Crystal record: ScGaAl8N10 (C2/m)

ScGaAl8N10 was built from GaAl4N5 (Immm; itself made from AlN by substitution) by replacing 50% of the Ga by Sc in an ordered pattern.

VASP relaxed the cell in HSE06, with PBE PAW potentials (N, Al, Sc_sv, Ga_d), a 520 eV cutoff, Gaussian smearing of 0.02 eV, 25% exact exchange screened at 0.2 1/Å, and energies, forces and stresses corrected to twice the k-points along each axis by r2SCAN's change. A copy was also relaxed with r2SCAN (VASP).

Computing times, on virtual CPUs of a shared Intel Xeon server
Method | k-points | One run
HSE06 (VASP) | 3×3×3 | 9.5 min on 16 CPUs
r2SCAN (VASP) | 4×4×4 | 5.2 min on 1 CPU
r2SCAN+rVV10 (VASP) | 4×4×4 | 8.1 min on 1 CPU
DD-RSH-CAM (VASP) | 3×2×3 | 6.1 min on 8 CPUs
HSE06+BSE (VASP) | 6×6×6 | 68 min on 16 CPUs
One run is the wall time to compute the 20-atom cell from scratch, at fixed geometry with those k-points, plus any analysis of its bands, orbitals and charges, which differs between methods. One run of DD-RSH-CAM (VASP) leaves out the run for its permittivity. Semilocal runs correct the energies, forces and stresses of HSE06 (VASP) for a coarse k-mesh, and a single run's time leaves them out. The time of a method with +BSE in its name includes its semilocal bands and screening, but not the run whose gap it borrows.

The HSE06 k-mesh is coarse, which can put its gap about 0.05 eV off.

The crystal is monoclinic (C2/m). Its primitive cell in POSCAR format:
ScGaAl8N10
1.0
2.9002 4.0983 0
2.9 -4.0982 0
-1.4501 -2.0492 -7.2857
N Al Sc Ga
10 8 1 1
Direct
0.2994 0.5008 0.6003
0.801 0.9992 0.6003
0.2006 0.9992 0.3997
0.699 0.5008 0.3997
0.1043 0.4967 0.2152
0.6109 0.0033 0.2152
0.9924 0.0075 0
0.5076 0.4925 0
0.3957 0.0033 0.7848
0.8891 0.4967 0.7848
0.0477 0.75 0.5954
0.5488 0.25 0.5975
0.4523 0.75 0.4046
0.9512 0.25 0.4025
0.8533 0.75 0.2065
0.3535 0.25 0.2069
0.6467 0.75 0.7935
0.1465 0.25 0.7931
0.25 0.75 0
0.75 0.25 0

Band gap (eV): HSE06 gives 4.66, r2SCAN gives 3.74
Formation energy (eV/atom): HSE06 gives −1.297, r2SCAN gives −1.409
Volume per atom (Å³): HSE06 gives 8.66, r2SCAN gives 8.69

In HSE06 the gap is indirect; the valence edge is mainly N p. GAM in the program VASP disagrees on the formation energy, giving −0.360 eV/atom. Excitons were added by the Bethe-Salpeter equation (HSE06+BSE, in VASP), on r2SCAN bands moved rigidly to the gap of HSE06. A supercell's folded zone can make an indirect gap and its exciton count as direct. In tests, such excitons' binding energies lay 10 to 90% above those of published calculations. The ions are held still. In a polar crystal their screening weakens the real binding, at times severalfold if it is well under 1 eV. The equation's k-mesh and limited bands can put its refractive index 5% off, or 10% near the absorption edge. HSE06's gap is often 1 to 3 eV too narrow in a wide-gap crystal, and about 1 eV in a thin film, which puts the excitons too low by as much, and an index up to 15% too high. In HSE06+BSE, the lowest direct exciton's binding energy is 0.36 eV, the lowest bright exciton's energy is 4.43 eV and the mean refractive index at 589 nm is 2.30. The binding energy counts from the smallest direct gap, and that exciton is bright.

At 0 K, the machine-learned potential PET-OMat-S finds no imaginary vibration in a supercell of 80 atoms. Its HSE06 energy of mixing from GaAl4N5 and ScAl4N5 in the Immm structure is −6 meV/atom.